Crystal record: Hf2WMoN4 (P4mm)

Hf2WMoN4 was derived from Hf2TiMoN4 (P4mm; itself made from TiN by substitution) by replacing Ti by Zr, then replacing Zr by W.

Method
Structure relaxed by PBE in the program VASP. Relaxed separately: the machine-learned potential PET-OMat-S.

Computing times, on virtual CPUs of a shared server
Method | k-points | One run
PBE (VASP) | 12×12×4 | not given
r2SCAN (GPAW) | 12×12×4 | 4.5 min on 8 CPUs
PET-OMat-S | n/a | under 1 s on 1 CPU
One run is the wall time to compute the 8-atom cell from scratch, at fixed geometry with those k-points, plus any analysis of its bands, orbitals and charges, which differs between methods.

A machine-learned potential finds that this structure, once disturbed, distorts and gains at least 40 meV per atom. The density of states is a broadened average over interpolated bands, and can be 20% or more from the value at the Fermi level itself.

Structure
The crystal is tetragonal (P4mm). Its primitive cell in fractional coordinates:
a, b, c = 3.099, 3.099, 9.111 Å; α, β, γ = 90°, 90°, 90°
N 0 0 0.7366
N 0.5 0.5 0.5127
N 0 0 0.2304
N 0.5 0.5 0.0248
W 0.5 0.5 0.2589
Mo 0 0 0.9849
Hf 0.5 0.5 0.7652
Hf 0 0 0.4865

Stability
At 0 K, PET-OMat-S finds it unstable, with imaginary vibration in a supercell of 32 atoms (down to 143i cm⁻¹).

Properties
Property | Method and value
Formation energy (eV/atom) | PBE gives −0.876, PET-OMat-S gives −0.962
Volume per atom (Å³) | PBE gives 10.93, PET-OMat-S gives 10.92
Bulk modulus (GPa) | PET-OMat-S gives 289
Density of states at E_F (states/eV per atom) | PBE gives 0.54

It has no band gap in PBE, and the states at the Fermi level are mainly Mo d and W d.